Relaxed structures: Rb2UBr6

In Rb2UBr6, every Rb atom was replaced by Na, K or Cs. Each began in the structure of Rb2UBr6, and the atoms and the lattice relaxed within its symmetry.

Na2UBr6 (Fm-3m), spin-polarized, unstable to distortion according to a learned potential, relaxed in r2SCAN:
{"group": "Fm-3m", "cell": {"a": 10.805}, "sites": [["Br", "24e", 0, 0, 0.2554], ["Na", "8c", 0.25, 0.25, 0.25], ["U", "4a", 0, 0, 0]]}

Na2UBr6 (Fm-3m), spin-polarized, unstable to distortion according to a learned potential, relaxed in HSE06:
{"group": "Fm-3m", "cell": {"a": 10.878}, "sites": [["Br", "24e", 0, 0, 0.253], ["Na", "8c", 0.25, 0.25, 0.25], ["U", "4a", 0, 0, 0]]}

K2UBr6 (Fm-3m), spin-polarized, unstable to distortion according to a learned potential, relaxed in r2SCAN:
{"group": "Fm-3m", "cell": {"a": 10.939}, "sites": [["Br", "24e", 0, 0, 0.2534], ["K", "8c", 0.25, 0.25, 0.25], ["U", "4a", 0, 0, 0]]}

K2UBr6 (Fm-3m), spin-polarized, unstable to distortion according to a learned potential, relaxed in HSE06:
{"group": "Fm-3m", "cell": {"a": 11.046}, "sites": [["Br", "24e", 0, 0, 0.2498], ["K", "8c", 0.25, 0.25, 0.25], ["U", "4a", 0, 0, 0]]}

Cs2UBr6 (Fm-3m), spin-polarized, relaxed in HSE06:
{"group": "Fm-3m", "cell": {"a": 11.374}, "sites": [["Br", "24e", 0, 0, 0.2434], ["Cs", "8c", 0.25, 0.25, 0.25], ["U", "4a", 0, 0, 0]]}
